Relaxed structures: CaSn2O3

Sheets with different numbers of (010) layers were taken from layered CaSn2O3, stacked as in the bulk. Indices refer to the conventional cell of the ordered crystal (Pnma). Each sheet stands free in vacuum, and its atoms and in-plane lattice relaxed.

CaSn2O3 (Pnma), relaxed in rVV10 (our DFT code):
{"group": "Pnma", "cell": {"a": 5.829, "b": 14.135, "c": 5.474}, "sites": [["Ca", "4c", 0.226, 0.25, 0.0387], ["O", "4c", 0.1723, 0.75, 0.1284], ["O", "8d", 0.0086, 0.6434, 0.7164], ["Sn", "8d", 0.2329, 0.6028, 0.005]]}

CaSn2O3 (Pnma), relaxed in LDA (CP2K):
{"group": "Pnma", "cell": {"a": 5.687, "b": 13.66, "c": 5.341}, "sites": [["Ca", "4c", 0.2279, 0.25, 0.0363], ["O", "4c", 0.1743, 0.75, 0.1224], ["O", "8d", 0.006, 0.6423, 0.7172], ["Sn", "8d", 0.2316, 0.6007, 0.0024]]}

A sheet of CaSn2O3 (Pnma), 1 layer, relaxed in HSE06+D3 (VASP):
12
Lattice="5.7434 0 0 0 5.4467 0 0 0 17.1626" pbc="T T F"
Sn 1.53 2.744 6.541
Sn 4.402 5.426 6.541
O 2.843 1.212 7.067
O 5.715 1.511 7.067
Ca 1.318 0.209 8.581
Ca 4.19 2.515 8.581
O 1.824 3.383 8.581
O 4.695 4.787 8.581
O 2.843 1.212 10.095
O 5.715 1.511 10.095
Sn 1.53 2.744 10.622
Sn 4.402 5.426 10.622

A sheet of CaSn2O3 (Pnma), 1 layer, relaxed in rVV10 (our DFT code):
12
Lattice="5.8287 0 0 0 5.482 0 0 0 17.1626" pbc="T T F"
Sn 1.551 2.785 6.508
Sn 4.466 5.438 6.508
O 2.868 1.198 7.06
O 5.782 1.543 7.06
Ca 1.322 0.226 8.581
Ca 4.236 2.515 8.581
O 1.905 3.452 8.581
O 4.82 4.771 8.581
O 2.868 1.198 10.103
O 5.782 1.543 10.103
Sn 1.551 2.785 10.655
Sn 4.466 5.438 10.655

A sheet of CaSn2O3 (Pnma), 1 layer, relaxed in r2SCAN+D3(BJ) (our DFT code):
12
Lattice="5.7326 0 0 0 5.4167 0 0 0 17.1626" pbc="T T F"
Sn 1.529 2.738 6.54
Sn 4.395 5.387 6.54
O 2.835 1.2 7.075
O 5.701 1.508 7.075
Ca 1.314 0.21 8.581
Ca 4.18 2.498 8.581
O 1.825 3.364 8.581
O 4.691 4.761 8.581
O 2.835 1.2 10.088
O 5.701 1.508 10.088
Sn 1.529 2.738 10.622
Sn 4.395 5.387 10.622

A sheet of CaSn2O3 (Pnma), 1 layer, relaxed in LDA (CP2K):
12
Lattice="5.6799 0 0 0 5.3497 0 0 0 17.1626" pbc="T T F"
Sn 1.509 2.717 6.554
Sn 4.349 5.307 6.554
O 2.802 1.178 7.087
O 5.642 1.497 7.087
Ca 1.294 0.213 8.581
Ca 4.133 2.461 8.581
O 1.842 3.34 8.581
O 4.682 4.685 8.581
O 2.802 1.178 10.076
O 5.642 1.497 10.076
Sn 1.509 2.717 10.609
Sn 4.349 5.307 10.609

A sheet of CaSn2O3 (Pnma), 2 layers, relaxed in HSE06+D3 (VASP):
24
Lattice="5.7386 0 0 0 5.4366 0 0 0 24.2313" pbc="T T F"
Sn 1.533 2.744 6.561
Sn 4.402 5.411 6.561
O 2.842 1.208 7.075
O 5.712 1.51 7.075
Ca 1.319 0.201 8.59
Ca 4.188 2.517 8.59
O 1.83 3.373 8.608
O 4.699 4.782 8.608
O 2.844 1.2 10.087
O 5.714 1.519 10.087
Sn 4.409 0.002 10.649
Sn 1.54 2.716 10.649
Sn 4.199 2.72 13.582
Sn 1.329 5.435 13.582
O 0.025 3.918 14.144
O 2.894 4.237 14.144
O 1.039 0.655 15.623
O 3.909 2.064 15.623
Ca 1.55 2.92 15.642
Ca 4.42 5.235 15.642
O 0.027 3.927 17.156
O 2.896 4.228 17.156
Sn 1.336 0.026 17.67
Sn 4.206 2.692 17.67

A sheet of CaSn2O3 (Pnma), 2 layers, relaxed in rVV10 (our DFT code):
24
Lattice="5.8284 0 0 0 5.4778 0 0 0 24.2313" pbc="T T F"
Sn 1.561 2.785 6.507
Sn 4.475 5.432 6.507
O 2.875 1.196 7.05
O 5.789 1.543 7.05
Ca 1.33 0.219 8.571
Ca 4.244 2.52 8.571
O 1.918 3.446 8.586
O 4.832 4.771 8.586
O 2.877 1.187 10.079
O 5.791 1.552 10.079
Sn 1.567 2.764 10.662
Sn 4.481 5.453 10.662
Sn 1.347 0.025 13.569
Sn 4.261 2.714 13.569
O 0.037 3.926 14.153
O 2.952 4.29 14.153
O 0.996 0.707 15.646
O 3.911 2.032 15.646
Ca 1.585 2.958 15.66
Ca 4.499 5.259 15.66
O 0.039 3.935 17.181
O 2.953 4.282 17.181
Sn 1.353 0.046 17.724
Sn 4.268 2.693 17.724

A sheet of CaSn2O3 (Pnma), 2 layers, relaxed in r2SCAN+D3(BJ) (our DFT code):
24
Lattice="5.7282 0 0 0 5.4057 0 0 0 24.2313" pbc="T T F"
Sn 1.527 2.736 6.586
Sn 4.391 5.372 6.586
O 2.83 1.196 7.111
O 5.694 1.507 7.111
Ca 1.31 0.203 8.618
Ca 4.174 2.499 8.618
O 1.825 3.354 8.632
O 4.689 4.755 8.632
O 2.832 1.19 10.112
O 5.696 1.513 10.112
Sn 1.532 2.713 10.676
Sn 4.396 5.395 10.676
Sn 1.332 0.011 13.555
Sn 4.196 2.692 13.555
O 0.032 3.892 14.12
O 2.896 4.216 14.12
O 1.039 0.651 15.599
O 3.903 2.052 15.599
Ca 1.554 2.906 15.614
Ca 4.418 5.202 15.614
O 0.034 3.899 17.12
O 2.898 4.21 17.12
Sn 1.337 0.033 17.645
Sn 4.201 2.669 17.645

A sheet of CaSn2O3 (Pnma), 2 layers, relaxed in LDA (CP2K):
24
Lattice="5.6851 0 0 0 5.3473 0 0 0 24.2313" pbc="T T F"
Sn 1.507 2.719 6.699
Sn 4.35 5.302 6.699
O 2.802 1.178 7.217
O 5.644 1.496 7.217
Ca 1.292 0.203 8.707
Ca 4.135 2.471 8.707
O 1.846 3.334 8.733
O 4.689 4.687 8.733
O 2.808 1.162 10.179
O 5.65 1.511 10.179
Sn 1.523 2.681 10.764
Sn 4.366 5.34 10.764
Sn 1.319 0.007 13.468
Sn 4.162 2.666 13.468
O 0.035 3.836 14.053
O 2.878 4.185 14.053
O 0.997 0.66 15.498
O 3.839 2.014 15.498
Ca 1.55 2.876 15.525
Ca 4.393 5.145 15.525
O 0.041 3.852 17.014
O 2.883 4.169 17.014
Sn 1.335 0.045 17.532
Sn 4.178 2.629 17.532
